Na4FeGaO5 (Cmcm)

The starting structure is that of Na4AuCoO5 (Cmcm), with Co replaced by Fe, and Au replaced by Ga.

VASP relaxed the atoms and the lattice in PBE+U, with PBE PAW potentials (O, Na_pv, Fe_pv, Ga_d), a 520 eV cutoff, Gaussian smearing of 0.05 eV, U = 5.3 eV on Fe d and 5×5×2 k-points along the computed cell's own vectors. r2SCAN was run once at that geometry, with no U, from the same starting spins. The spins are collinear and spin–orbit coupling is left out, so no moment has an orbital part. An atom's moment is the part within a sphere round it, so the atoms' moments needn't add up to the cell's. In a test, such moments on V to Ni lay typically 0.2 to 0.4 μB from measured ordered moments. In a test, a search of spin orders like the one below ended with antiparallel spins for three in four known antiferromagnets, and with parallel ones for seven in eight ferromagnets.

Computing times, on virtual CPUs of a shared server
Method | k-points | Work | Runs | Total CPU time
PBE+U (VASP) | 5×5×2 | 1 cell of 22 atoms, relaxed | 4 | 1.9 h
r2SCAN (VASP) | 5×5×2 | 1 cell of 22 atoms, fixed geometry | 1 | 84 min
A total includes any relaxation, mostly from another method's geometry, and further runs for band edges, spin states, other properties or references, whose cells and meshes can differ.

The PBE+U formation energy is against the pure elements, each relaxed by the same method but with no U on Fe. It includes the fitted corrections of Wang et al. (2021) that the Materials Project uses: −0.687 eV for each O and −2.256 eV for each Fe. In a test on known compounds, such values lay typically 0.05 eV per atom from measured enthalpies, and over 0.18 in one case of ten. It doesn't show whether the crystal is stable against other compounds.

The crystal is orthorhombic (Cmcm). Its 22-atom cell in POSCAR format:
Na4FeGaO5
1.0
4.9049 -2.8982 0
4.9049 2.8982 0
0 0 10.1873
O Na Fe Ga
10 8 2 2
Direct
0.7198 0.0115 0.6105
0.9885 0.2802 0.8895
0.0115 0.7198 0.3895
0.0115 0.7198 0.1105
0.5813 0.4187 0.25
0.4187 0.5813 0.75
0.2802 0.9885 0.3895
0.9885 0.2802 0.6105
0.2802 0.9885 0.1105
0.7198 0.0115 0.8895
0.0049 0.3703 0.25
0.6297 0.9951 0.25
0.6732 0.6732 0
0.6732 0.6732 0.5
0.3268 0.3268 0
0.9951 0.6297 0.75
0.3268 0.3268 0.5
0.3703 0.0049 0.75
0.2599 0.7401 0.25
0.7401 0.2599 0.75
0 0 0
0 0 0.5

Spin moments in μB, in the same order of atoms:
PBE+U: −0.08 −0.08 0.08 0.08 0.20 −0.20 0.08 −0.08 0.08 −0.08 0.00 0.00 0.00 0.00 0.00 0.00 0.00 0.00 4.21 −4.21 0.00 0.00
r2SCAN: −0.10 −0.10 0.10 0.10 0.27 −0.27 0.10 −0.10 0.10 −0.10 0.00 0.00 0.00 0.00 0.00 0.00 0.00 0.00 4.02 −4.02 0.00 0.00

Property | Method and value
Net spin moment of the 22-atom cell | PBE+U gives 0.00 μB, r2SCAN gives 0.00 μB
Formation energy | PBE+U gives −1.797 eV/atom
Volume | PBE+U gives 13.17 Å³ per atom

In PBE+U the state given has antiparallel spins that cancel, and a gap at the computed k-points. Its spins started with sizes of 5 μB on Fe. The crystal was first relaxed from a start with parallel spins, and one other pattern of signs was then tried at that geometry. That lay 10 meV per atom of Fe below the first state, so it was relaxed in its turn and is the one given. The first had parallel spins, with a net moment of 10.00 μB for this cell. An order that wasn't tried may lie lower. The relaxation kept the symmetry of the atoms and their starting spins. Any distortions of under 0.02 Å were then averaged out.